Relaxed structures: ScPdP

One point defect at a time was put into ScPdP: P vacancy (next to 6 Pd and 3 Sc); Sc-on-Pd antisite. The perfect cell has 27 atoms. Its lattice was held, and the atoms relaxed.

ScPdP (P31m), relaxed in r2SCAN+D3(BJ):
{"group": "P31m", "cell": {"a": 6.562, "c": 3.752}, "sites": [["P", "1a", 0, 0, 0], ["P", "2b", "1/3", "2/3", 0.4998], ["Pd", "3c", 0, 0.2642, 0.5002], ["Sc", "3c", 0, 0.595, 0.9999]]}

A neutral P vacancy (next to 6 Pd and 3 Sc) in ScPdP (P31m), 27-atom cell, relaxed in r2SCAN:
{"group": "R3m", "cell": {"a": 11.435, "c": 11.329}, "sites": [["P", "3a", 0, 0, 0.3291], ["P", "3a", 0, 0, 0.6704], ["P", "18c", 0, 0.3325, 0.8335], ["Pd", "9b", 0.1694, 0.0847, 0.8353], ["Pd", "9b", 0.1721, 0.086, 0.1674], ["Pd", "9b", 0.1781, 0.089, 0.4969], ["Sc", "9b", 0.0615, 0.5308, 0.0004], ["Sc", "9b", 0.0618, 0.5309, 0.333], ["Sc", "9b", 0.0752, 0.5376, 0.6669]]}

A neutral P vacancy (next to 6 Pd and 3 Sc) in ScPdP (P31m), 27-atom cell, relaxed in PBEsol:
{"group": "R3m", "cell": {"a": 11.31, "c": 11.247}, "sites": [["P", "3a", 0, 0, 0.33], ["P", "3a", 0, 0, 0.669], ["P", "18c", 0.0001, 0.3325, 0.8335], ["Pd", "9b", 0.169, 0.0845, 0.8334], ["Pd", "9b", 0.172, 0.086, 0.17], ["Pd", "9b", 0.1762, 0.0881, 0.4964], ["Sc", "9b", 0.0601, 0.5301, 0.0003], ["Sc", "9b", 0.061, 0.5305, 0.3328], ["Sc", "9b", 0.0758, 0.5379, 0.6672]]}

A neutral P vacancy (next to 6 Pd and 3 Sc) in ScPdP (P31m), 27-atom cell, relaxed in r2SCAN+D3(BJ):
{"group": "R3m", "cell": {"a": 11.365, "c": 11.257}, "sites": [["P", "3a", 0, 0, 0.3289], ["P", "3a", 0, 0, 0.6705], ["P", "18c", 0.0007, 0.3341, 0.5002], ["Pd", "9b", 0.169, 0.0845, 0.8363], ["Pd", "9b", 0.1715, 0.0857, 0.1663], ["Pd", "9b", 0.1774, 0.0887, 0.497], ["Sc", "9b", 0.0612, 0.5306, 0.0004], ["Sc", "9b", 0.0618, 0.5309, 0.3331], ["Sc", "9b", 0.0746, 0.5373, 0.6668]]}

A neutral Sc-on-Pd antisite in ScPdP (P31m), 27-atom cell, relaxed in r2SCAN:
27
Lattice="3.3011 -5.7176 3.7763 3.3011 5.7176 3.7763 -6.6021 0 3.7763" pbc="T T T"
Pd 0.864 -1.499 1.898
Pd 0.864 1.499 1.898
Pd -1.771 0 1.999
Sc -1.345 -2.389 3.744
P 0.036 0 3.723
Sc -1.345 2.389 3.744
Sc 1.941 -3.414 3.776
Sc -4.003 0 3.758
Sc 2.66 0 3.795
Sc 1.941 3.414 3.776
Pd 4.847 0 5.56
Pd -2.48 -4.21 5.652
P -0.022 -3.802 5.677
P -3.276 -1.871 5.67
P 3.299 -1.917 5.651
Pd 0.875 -1.506 5.654
Sc -1.524 0 5.672
Pd 0.875 1.506 5.654
P -3.276 1.871 5.67
P 3.299 1.917 5.651
P -0.022 3.802 5.677
Pd -2.48 4.21 5.652
Sc -1.358 -2.382 7.586
P 0.08 0 7.587
Sc 2.738 0 7.566
P 6.539 0 7.562
Sc -1.358 2.382 7.586

A neutral Sc-on-Pd antisite in ScPdP (P31m), 27-atom cell, relaxed in PBEsol:
27
Lattice="3.265 -5.6552 3.7488 3.265 5.6552 3.7488 -6.5301 0 3.7488" pbc="T T T"
Pd 0.843 -1.47 1.88
Pd 0.843 1.47 1.88
Pd -1.736 0 1.971
Sc -1.333 -2.363 3.72
Sc -3.942 0 3.734
P 0.046 0 3.697
Sc -1.333 2.363 3.72
Sc 1.914 -3.367 3.751
Sc 2.65 0 3.761
Sc 1.914 3.367 3.751
Pd 4.809 0 5.548
Pd -2.452 -4.182 5.616
P -0.02 -3.754 5.637
P -3.256 -1.867 5.626
P 3.267 -1.895 5.609
Pd 0.867 -1.469 5.614
Sc -1.522 0 5.62
Pd 0.867 1.469 5.614
P -3.256 1.867 5.626
P 3.267 1.895 5.609
P -0.02 3.754 5.637
Pd -2.452 4.182 5.616
Sc -1.348 -2.35 7.522
P 0.072 0 7.53
Sc 2.713 0 7.511
P 6.476 0 7.51
Sc -1.348 2.35 7.522

A neutral Sc-on-Pd antisite in ScPdP (P31m), 27-atom cell, relaxed in r2SCAN+D3(BJ):
27
Lattice="3.2808 -5.6824 3.7524 3.2808 5.6824 3.7524 -6.5615 0 3.7524" pbc="T T T"
Pd 0.855 -1.487 1.883
Pd 0.855 1.487 1.883
Pd -1.755 0 1.984
Sc -1.338 -2.374 3.722
Sc -3.974 0 3.738
P 0.038 0 3.702
Sc -1.338 2.374 3.722
Sc 1.927 -3.389 3.751
Sc 2.649 0 3.767
Sc 1.927 3.389 3.751
Pd 4.822 0 5.528
Pd -2.464 -4.188 5.619
P -0.021 -3.778 5.641
P -3.259 -1.863 5.634
P 3.28 -1.905 5.614
Pd 0.869 -1.493 5.619
Sc -1.52 0 5.634
Pd 0.869 1.493 5.619
P -3.259 1.863 5.634
P 3.28 1.905 5.614
P -0.021 3.778 5.641
Pd -2.464 4.188 5.619
Sc -1.351 -2.366 7.535
P 0.081 0 7.537
Sc 2.725 0 7.517
P 6.498 0 7.514
Sc -1.351 2.366 7.535
